Relaxed structures: Ce2Pt2CdPb

Biaxial strain was applied to Ce2Pt2CdPb in the (001) plane. Positive strain is tensile. Indices refer to the conventional cell of the ordered crystal (Cm). The atoms and the rest of the lattice relaxed, so that the only stress is the imposed one.

Ce2Pt2CdPb (Cm), +1.5% biaxial strain in the (001) plane, spin-polarized, relaxed in PBE (VASP):
{"group": "Cm", "cell": {"a": 12.499, "b": 4.602, "c": 5.332, "beta": 99.09}, "sites": [["Cd", "2a", 0.0828, 0.5, 0.782], ["Ce", "2a", 0.1357, 0, 0.2977], ["Ce", "2a", 0.3623, 0.5, 0.7019], ["Pb", "2a", 0.425, 0, 0.2182], ["Pt", "2a", 0.2217, 0, 0.8147], ["Pt", "2a", 0.2724, 0.5, 0.1855]]}

Ce2Pt2CdPb (Cm), +3% biaxial strain in the (001) plane, spin-polarized, relaxed in PBE (VASP):
{"group": "Cm", "cell": {"a": 12.683, "b": 4.67, "c": 5.283, "beta": 99.39}, "sites": [["Cd", "2a", 0.0843, 0.5, 0.7807], ["Ce", "2a", 0.1367, 0, 0.2958], ["Ce", "2a", 0.3614, 0.5, 0.7039], ["Pb", "2a", 0.4244, 0, 0.2185], ["Pt", "2a", 0.2221, 0, 0.8148], ["Pt", "2a", 0.2711, 0.5, 0.1864]]}

Ce2Pt2CdPb (Cm), +4.5% biaxial strain in the (001) plane, spin-polarized, relaxed in PBE (VASP):
{"group": "Cm", "cell": {"a": 12.868, "b": 4.738, "c": 5.234, "beta": 99.53}, "sites": [["Cd", "2a", 0.0857, 0.5, 0.779], ["Ce", "2a", 0.1378, 0, 0.2944], ["Ce", "2a", 0.3604, 0.5, 0.7054], ["Pb", "2a", 0.4238, 0, 0.219], ["Pt", "2a", 0.2231, 0, 0.8154], ["Pt", "2a", 0.2691, 0.5, 0.1867]]}

Ce2Pt2CdPb (Cm), +4.5% biaxial strain in the (001) plane, other dimensions held, spin-polarized, relaxed in PBE (VASP):
{"group": "Cm", "cell": {"a": 12.868, "b": 4.738, "c": 5.388, "beta": 99.05}, "sites": [["Cd", "2a", 0.0866, 0.5, 0.7857], ["Ce", "2a", 0.1408, 0, 0.2961], ["Ce", "2a", 0.3563, 0.5, 0.7021], ["Pb", "2a", 0.4225, 0, 0.2154], ["Pt", "2a", 0.2215, 0, 0.8127], ["Pt", "2a", 0.2724, 0.5, 0.188]]}
